Relaxed structures: Hf2TiS6

One point defect at a time was put into a sheet of Hf2TiS6: S vacancy; Ti vacancy; S-on-Hf antisite. The perfect cell has 36 atoms. Its lattice was held, and the atoms relaxed.

A sheet of Hf2TiS6, relaxed in r2SCAN:
36
Lattice="12.3999 0 0 -6.1999 10.7386 0 0 0 15.8857" pbc="T T F"
S 4.2 0 6.523
S 10.4 0 6.523
S 1 1.732 6.523
S 7.2 1.732 6.523
S -2.1 3.637 6.523
S 4.1 3.637 6.523
S 1.1 5.369 6.523
S 7.3 5.369 6.523
S -2.1 7.101 6.523
S 4.1 7.101 6.523
S -5.2 9.007 6.523
S 1 9.007 6.523
Ti 0 0 7.943
Ti 6.2 0 7.943
Hf 3.1 1.79 7.943
Hf 9.3 1.79 7.943
Hf 0 3.58 7.943
Hf 6.2 3.58 7.943
Ti -3.1 5.369 7.943
Ti 3.1 5.369 7.943
Hf 0 7.159 7.943
Hf 6.2 7.159 7.943
Hf -3.1 8.949 7.943
Hf 3.1 8.949 7.943
S 2 0 9.363
S 8.2 0 9.363
S -1 1.732 9.363
S 5.2 1.732 9.363
S 2.1 3.637 9.363
S 8.3 3.637 9.363
S -1.1 5.369 9.363
S 5.1 5.369 9.363
S -4.1 7.101 9.363
S 2.1 7.101 9.363
S -1 9.007 9.363
S 5.2 9.007 9.363

A neutral S vacancy in a sheet of Hf2TiS6, 36-atom cell, spin-polarized, relaxed in r2SCAN:
35
Lattice="12.3999 0 0 -6.1999 10.7386 0 0 0 15.8857" pbc="T T F"
S 10.304 3.611 6.41
S 7.234 5.309 6.443
S 1.034 5.429 6.443
S 4.104 7.128 6.41
S 10.47 0 6.462
S 7.18 1.635 6.547
S 0.98 9.103 6.547
S 1.104 1.746 6.58
S 4.035 3.536 6.557
S -2.165 7.203 6.557
S -5.096 8.992 6.58
Hf 9.385 1.841 7.843
Hf 3.185 8.898 7.843
Ti -0.001 0 7.931
Hf 6.18 3.556 7.913
Hf -0.055 3.696 7.869
Ti 9.287 5.317 7.899
Ti 3.087 5.422 7.899
Hf 6.144 7.043 7.869
Hf -0.02 7.183 7.913
Ti 6.547 0 8.163
Hf 2.938 2.027 8.217
Hf -3.262 8.711 8.217
S 5.179 1.646 9.288
S -1.004 1.752 9.313
S 8.312 3.586 9.32
S 2.112 7.153 9.32
S 5.196 8.987 9.313
S -1.021 9.093 9.288
S 2.032 0 9.379
S 8.377 0 9.435
S 5.131 5.335 9.359
S -1.069 5.404 9.359
S 1.977 3.752 9.479
S 8.177 6.987 9.479

A neutral S vacancy in a sheet of Hf2TiS6, 36-atom cell, spin-polarized, relaxed in PBEsol (doubtful):
35
Lattice="12.2083 0 0 -6.1041 10.5727 0 0 0 15.8857" pbc="T T F"
S -2.067 3.591 6.391
S 4.037 6.981 6.391
S 10.312 0 6.45
S 7.088 1.615 6.522
S 3.965 3.513 6.539
S 7.157 5.232 6.454
S 1.053 5.341 6.454
S -2.139 7.06 6.539
S 0.984 8.957 6.522
S 1.079 1.728 6.553
S -5.025 8.845 6.553
Ti 0.019 0 7.932
Hf 9.245 1.791 7.865
Hf 6.078 3.478 7.901
Hf -0.062 3.603 7.882
Ti 9.123 5.197 7.904
Ti 3.019 5.375 7.904
Hf 6.042 6.97 7.882
Hf -0.026 7.095 7.901
Hf 3.141 8.782 7.865
Ti 6.452 0 8.148
Hf 2.895 2.01 8.192
Hf -3.209 8.563 8.192
S 5.096 1.618 9.301
S -0.981 1.726 9.349
S 8.167 3.552 9.34
S 2.063 7.021 9.34
S 5.123 8.847 9.349
S -1.008 8.954 9.301
S 2.013 0 9.377
S -1.089 5.308 9.351
S 5.016 5.264 9.351
S 8.261 0 9.461
S 1.958 3.726 9.494
S 8.062 6.846 9.494

A neutral Ti vacancy in a sheet of Hf2TiS6, 36-atom cell, spin-polarized, relaxed in r2SCAN:
35
Lattice="12.3999 0 0 -6.1999 10.7386 0 0 0 15.8857" pbc="T T F"
S 4.22 0 6.513
S 7.185 1.732 6.513
S -2.11 3.655 6.513
S 4.107 3.65 6.513
S 1.107 5.382 6.513
S 7.307 5.356 6.513
S -2.092 7.088 6.513
S 4.09 7.084 6.513
S 0.985 9.006 6.513
S 10.338 0 6.559
S 1.031 1.785 6.559
S -5.169 8.953 6.559
Ti 6.2 0 7.943
Hf 3.092 1.785 7.943
Hf 9.308 1.785 7.943
Hf 0 3.57 7.943
Hf 6.2 3.58 7.943
Ti -3.1 5.369 7.943
Ti 3.1 5.369 7.943
Hf 0 7.159 7.943
Hf 6.2 7.168 7.943
Hf -3.108 8.953 7.943
Hf 3.108 8.953 7.943
S 2.062 0 9.327
S -1.031 1.785 9.327
S 5.169 8.953 9.327
S 8.18 0 9.373
S 5.215 1.732 9.373
S 2.11 3.655 9.373
S 8.292 3.65 9.373
S -1.107 5.382 9.373
S 5.093 5.356 9.373
S -4.09 7.084 9.373
S 2.092 7.088 9.373
S -0.985 9.006 9.373

A neutral Ti vacancy in a sheet of Hf2TiS6, 36-atom cell, spin-polarized, relaxed in PBEsol (doubtful):
35
Lattice="12.2083 0 0 -6.1041 10.5727 0 0 0 15.8857" pbc="T T F"
S 4.169 0 6.499
S 10.104 0 6.507
S 7.064 1.702 6.497
S 1.052 1.822 6.507
S -2.084 3.61 6.499
S 4.046 3.604 6.497
S 1.098 5.306 6.497
S 7.202 5.266 6.497
S -2.058 6.969 6.497
S 4.02 6.963 6.499
S -5.052 8.75 6.507
S 0.96 8.87 6.497
Ti 6.104 0 7.943
Hf 3.026 1.747 7.943
Hf 9.182 1.747 7.943
Hf 0 3.494 7.943
Hf 6.104 3.524 7.943
Ti -3.052 5.286 7.943
Ti 3.052 5.286 7.943
Hf 0 7.048 7.943
Hf 6.104 7.079 7.943
Hf -3.078 8.826 7.943
Hf 3.078 8.826 7.943
S 2.104 0 9.379
S 8.04 0 9.387
S 5.144 1.702 9.389
S -1.052 1.822 9.379
S 2.084 3.61 9.387
S 8.162 3.604 9.389
S -1.098 5.306 9.389
S 5.006 5.266 9.389
S -4.02 6.963 9.387
S 2.058 6.969 9.389
S 5.052 8.75 9.379
S -0.96 8.87 9.389

A neutral S-on-Hf antisite in a sheet of Hf2TiS6, 36-atom cell, relaxed in r2SCAN:
36
Lattice="12.3999 0 0 -6.1999 10.7386 0 0 0 15.8857" pbc="T T F"
S 0.884 1.701 6.441
S 4.123 3.748 6.441
S -1.923 10.658 6.441
S 7.173 1.731 6.522
S 10.218 3.629 6.533
S 1.107 5.351 6.522
S 7.326 5.44 6.533
S -2.059 7.039 6.533
S -5.195 9.026 6.522
S 4.129 7.215 6.565
S 1.076 8.92 6.565
S 4.079 10.712 6.565
Ti 12.317 0.12 7.76
Hf -0.054 3.507 7.802
Hf 6.156 3.658 7.802
Ti 3.237 5.376 7.76
Hf -3.018 8.943 7.802
Ti -0.07 10.612 7.76
Hf 9.208 1.783 8.005
Ti 9.295 5.369 8.013
Hf 0.044 7.087 8.005
Hf 6.232 7.238 8.005
Hf 3.095 8.949 8.165
S 3.095 1.79 8.452
S 2.093 0.159 9.344
S 5.008 1.738 9.344
S 11.394 1.736 9.328
S 2.183 3.473 9.344
S 5.098 5.367 9.328
S -1.009 9.004 9.328
S 8.103 0.028 9.415
S 8.205 3.653 9.373
S -1.074 5.284 9.373
S 2.116 7.008 9.415
S -4.047 7.171 9.373
S 5.265 9.072 9.415

A neutral S-on-Hf antisite in a sheet of Hf2TiS6, 36-atom cell, relaxed in PBEsol:
36
Lattice="12.2083 0 0 -6.1041 10.5727 0 0 0 15.8857" pbc="T T F"
S 4.163 0.004 6.497
S 0.967 1.675 6.497
S 7.078 1.7 6.498
S 4.012 3.607 6.497
S 10.07 3.572 6.512
S 1.085 5.284 6.498
S 7.207 5.348 6.512
S -2.032 6.939 6.512
S 7.082 8.875 6.498
S 4.057 7.09 6.55
S 1.052 8.796 6.55
S 4.032 10.546 6.55
Ti 12.146 0.096 7.79
Hf -0.041 3.47 7.821
Hf 6.07 3.582 7.821
Ti 3.159 5.288 7.79
Hf -2.992 8.807 7.821
Ti -0.059 10.475 7.79
Hf 9.084 1.758 7.998
Ti 9.151 5.286 7.989
Hf 0.033 6.992 7.998
Hf 6.129 7.109 7.998
Hf 3.047 8.811 8.144
S 3.047 1.762 8.344
S 2.036 0.144 9.321
S -0.985 1.71 9.346
S 4.954 1.695 9.321
S 2.151 3.447 9.321
S 5.018 5.28 9.346
S -0.996 8.869 9.346
S 7.972 0.031 9.424
S 8.087 3.601 9.383
S -1.066 5.208 9.383
S 2.084 6.893 9.424
S -3.985 7.05 9.383
S 5.189 8.935 9.424
